Relaxed structures: ZrAuCu4

In ZrAuCu4, a fraction x of the Cu atoms was replaced by Ni. Every composition used one cell of 6 atoms with 4 of these sites, and the atoms and the lattice relaxed.

ZrAuCu4 (F-43m), relaxed in r2SCAN (VASP):
{"group": "F-43m", "cell": {"a": 6.923}, "sites": [["Au", "4c", 0.25, 0.25, 0.25], ["Cu", "16e", 0.1246, 0.1246, 0.6246], ["Zr", "4a", 0, 0, 0]]}

ZrAuCu4 (F-43m), relaxed in PBEsol (VASP):
{"group": "F-43m", "cell": {"a": 6.884}, "sites": [["Au", "4c", 0.25, 0.25, 0.25], ["Cu", "16e", 0.1247, 0.1247, 0.6247], ["Zr", "4a", 0, 0, 0]]}

ZrAuCu3Ni (R3m), relaxed in PBEsol (VASP):
{"group": "R3m", "cell": {"a": 4.849, "c": 11.831}, "sites": [["Au", "3a", 0, 0, 0.7506], ["Cu", "9b", 0.1671, 0.3342, 0.2078], ["Ni", "3a", 0, 0, 0.375], ["Zr", "3a", 0, 0, 0.0009]]}

ZrAuCu2Ni2 (Imm2), relaxed in PBEsol (VASP):
{"group": "Imm2", "cell": {"a": 4.815, "b": 4.851, "c": 6.77}, "sites": [["Au", "2b", 0, 0.5, 0.2485], ["Cu", "4c", 0.249, 0, 0.3767], ["Ni", "4d", 0, 0.2496, 0.6265], ["Zr", "2a", 0, 0, 0.9952]]}

ZrAuCuNi3 (R3m), relaxed in PBEsol (VASP):
{"group": "R3m", "cell": {"a": 4.801, "c": 11.687}, "sites": [["Au", "3a", 0, 0, 0.7497], ["Cu", "3a", 0, 0, 0.3761], ["Ni", "9b", 0.167, 0.3339, 0.2087], ["Zr", "3a", 0, 0, 0.9981]]}

ZrAuNi4 (F-43m), relaxed in PBEsol (VASP):
{"group": "F-43m", "cell": {"a": 6.743}, "sites": [["Au", "4c", 0.25, 0.25, 0.25], ["Ni", "16e", 0.1246, 0.1246, 0.6246], ["Zr", "4a", 0, 0, 0]]}
